Relaxed structures: Mg2Zn3CdSe2Te4

In Mg2Zn3CdSe2Te4, every Mg atom was replaced by Be or Ca. Each began in the structure of Mg2Zn3CdSe2Te4, and the atoms and the lattice relaxed within its symmetry.

Mg2Zn3CdSe2Te4 (C2), relaxed in vdW-DF2 (VASP):
{"group": "C2", "cell": {"a": 6.367, "b": 18.952, "c": 6.368, "beta": 90.06}, "sites": [["Cd", "2b", 0, 0.3342, 0.5], ["Mg", "2a", 0, 0.1549, 0], ["Mg", "2b", 0, 0.6562, 0.5], ["Se", "4c", 0.2499, 0.0814, 0.2534], ["Te", "4c", 0.239, 0.7455, 0.2376], ["Te", "4c", 0.2406, 0.9252, 0.7598], ["Zn", "2a", 0, 0.5077, 0], ["Zn", "2a", 0, 0.8356, 0], ["Zn", "2b", 0, 0.0073, 0.5]]}

Be2Zn3CdSe2Te4 (C2), relaxed in PBEsol (our DFT code):
{"group": "C2", "cell": {"a": 5.82, "b": 17.635, "c": 5.82, "beta": 90.33}, "sites": [["Be", "2a", 0, 0.1564, 0], ["Be", "2b", 0, 0.657, 0.5], ["Cd", "2b", 0, 0.3306, 0.5], ["Se", "4c", 0.25, 0.0926, 0.254], ["Te", "4c", 0.2383, 0.925, 0.7634], ["Te", "4c", 0.242, 0.7316, 0.2412], ["Zn", "2a", 0, 0.5157, 0], ["Zn", "2a", 0, 0.8277, 0], ["Zn", "2b", 0, 0.014, 0.5]]}

Be2Zn3CdSe2Te4 (C2), relaxed in vdW-DF2 (VASP):
{"group": "C2", "cell": {"a": 6.052, "b": 18.492, "c": 6.049, "beta": 90.31}, "sites": [["Be", "2a", 0, 0.1579, 0], ["Be", "2b", 0, 0.6575, 0.5], ["Cd", "2b", 0, 0.3305, 0.5], ["Se", "4c", 0.2495, 0.594, 0.746], ["Te", "4c", 0.2377, 0.9248, 0.7631], ["Te", "4c", 0.2431, 0.7305, 0.2425], ["Zn", "2a", 0, 0.515, 0], ["Zn", "2a", 0, 0.8263, 0], ["Zn", "2b", 0, 0.0142, 0.5]]}

Ca2Zn3CdSe2Te4 (C2), relaxed in PBEsol (our DFT code):
{"group": "C2", "cell": {"a": 6.218, "b": 19.28, "c": 6.22, "beta": 91.25}, "sites": [["Ca", "2a", 0, 0.8465, 0], ["Ca", "2b", 0, 0.3441, 0.5], ["Cd", "2b", 0, 0.6615, 0.5], ["Se", "4c", 0.2484, 0.4337, 0.2534], ["Te", "4c", 0.2358, 0.2382, 0.768], ["Te", "4c", 0.243, 0.0743, 0.2426], ["Zn", "2a", 0, 0.1547, 0], ["Zn", "2a", 0, 0.5001, 0], ["Zn", "2b", 0, 0.0006, 0.5]]}

Ca2Zn3CdSe2Te4 (C2), relaxed in vdW-DF2 (VASP):
{"group": "C2", "cell": {"a": 6.521, "b": 19.857, "c": 6.527, "beta": 90.78}, "sites": [["Ca", "2a", 0, 0.846, 0], ["Ca", "2b", 0, 0.3441, 0.5], ["Cd", "2b", 0, 0.6623, 0.5], ["Se", "4c", 0.2494, 0.4299, 0.2534], ["Te", "4c", 0.2366, 0.2418, 0.766], ["Te", "4c", 0.2422, 0.0746, 0.2421], ["Zn", "2a", 0, 0.1568, 0], ["Zn", "2a", 0, 0.4991, 0], ["Zn", "2b", 0, 0.9993, 0.5]]}
